Relaxed structures: Ba2FeMoSe6

Hydrostatic pressure was applied to Ba2FeMoSe6. The atoms and the lattice relaxed at each pressure.

Ba2FeMoSe6 (I4/m), spin-polarized, unstable to distortion according to a learned potential, relaxed in PBEsol (GPAW) (doubtful):
{"group": "I4/m", "cell": {"a": 6.445, "c": 11.824}, "sites": [["Ba", "4d", 0, 0.5, 0.25], ["Fe", "2a", 0, 0, 0], ["Mo", "2b", 0, 0, 0.5], ["Se", "4e", 0, 0, 0.2736], ["Se", "8h", 0.1504, 0.333, 0]]}

Ba2FeMoSe6 (I4/m), at 1.5 GPa, spin-polarized, relaxed in PBEsol (GPAW) (doubtful):
{"group": "I4/m", "cell": {"a": 6.425, "c": 11.571}, "sites": [["Ba", "4d", 0, 0.5, 0.25], ["Fe", "2a", 0, 0, 0], ["Mo", "2b", 0, 0, 0.5], ["Se", "4e", 0, 0, 0.269], ["Se", "8h", 0.1529, 0.3309, 0]]}

Ba2FeMoSe6 (I4/m), at 3 GPa, spin-polarized, relaxed in PBEsol (GPAW) (doubtful):
{"group": "I4/m", "cell": {"a": 6.399, "c": 11.392}, "sites": [["Ba", "4d", 0, 0.5, 0.25], ["Fe", "2a", 0, 0, 0], ["Mo", "2b", 0, 0, 0.5], ["Se", "4e", 0, 0, 0.2659], ["Se", "8h", 0.154, 0.3299, 0]]}

Ba2FeMoSe6 (I4/m), at 4.5 GPa, spin-polarized, relaxed in PBEsol (GPAW) (doubtful):
{"group": "I4/m", "cell": {"a": 6.372, "c": 11.255}, "sites": [["Ba", "4d", 0, 0.5, 0.25], ["Fe", "2a", 0, 0, 0], ["Mo", "2b", 0, 0, 0.5], ["Se", "4e", 0, 0, 0.2636], ["Se", "8h", 0.1547, 0.3292, 0]]}

Ba2FeMoSe6 (I4/m), at 6 GPa, spin-polarized, relaxed in PBEsol (GPAW) (doubtful):
{"group": "I4/m", "cell": {"a": 6.346, "c": 11.135}, "sites": [["Ba", "4d", 0, 0.5, 0.25], ["Fe", "2a", 0, 0, 0], ["Mo", "2b", 0, 0, 0.5], ["Se", "4e", 0, 0, 0.2617], ["Se", "8h", 0.1552, 0.3287, 0]]}
